Relaxed structures: W2Se3Te

Biaxial strain was applied to W2Se3Te in the (0001) plane. Positive strain is tensile. The atoms and the rest of the lattice relaxed, so that the only stress is the imposed one.

W2Se3Te (P3m1), -0.5% biaxial strain in the (0001) plane, relaxed in rev-vdW-DF2 (VASP):
{"group": "P3m1", "cell": {"a": 3.342, "c": 13.379}, "sites": [["Se", "1a", 0, 0, 0.6152], ["Se", "1c", "2/3", "1/3", 0.1293], ["Se", "1c", "2/3", "1/3", 0.3795], ["Te", "1a", 0, 0, 0.8824], ["W", "1a", 0, 0, 0.2543], ["W", "1c", "2/3", "1/3", 0.7393]]}

W2Se3Te (P3m1), +0.5% biaxial strain in the (0001) plane, relaxed in rev-vdW-DF2 (VASP):
{"group": "P3m1", "cell": {"a": 3.376, "c": 13.316}, "sites": [["Se", "1a", 0, 0, 0.6155], ["Se", "1c", "2/3", "1/3", 0.1297], ["Se", "1c", "2/3", "1/3", 0.3792], ["Te", "1a", 0, 0, 0.8819], ["W", "1a", 0, 0, 0.2544], ["W", "1c", "2/3", "1/3", 0.7393]]}

W2Se3Te (P3m1), +1% biaxial strain in the (0001) plane, other dimensions held, relaxed in rev-vdW-DF2 (VASP):
{"group": "P3m1", "cell": {"a": 3.392, "c": 13.336}, "sites": [["Se", "1a", 0, 0, 0.6162], ["Se", "1c", "2/3", "1/3", 0.1303], ["Se", "1c", "2/3", "1/3", 0.3786], ["Te", "1a", 0, 0, 0.8812], ["W", "1a", 0, 0, 0.2544], ["W", "1c", "2/3", "1/3", 0.7393]]}
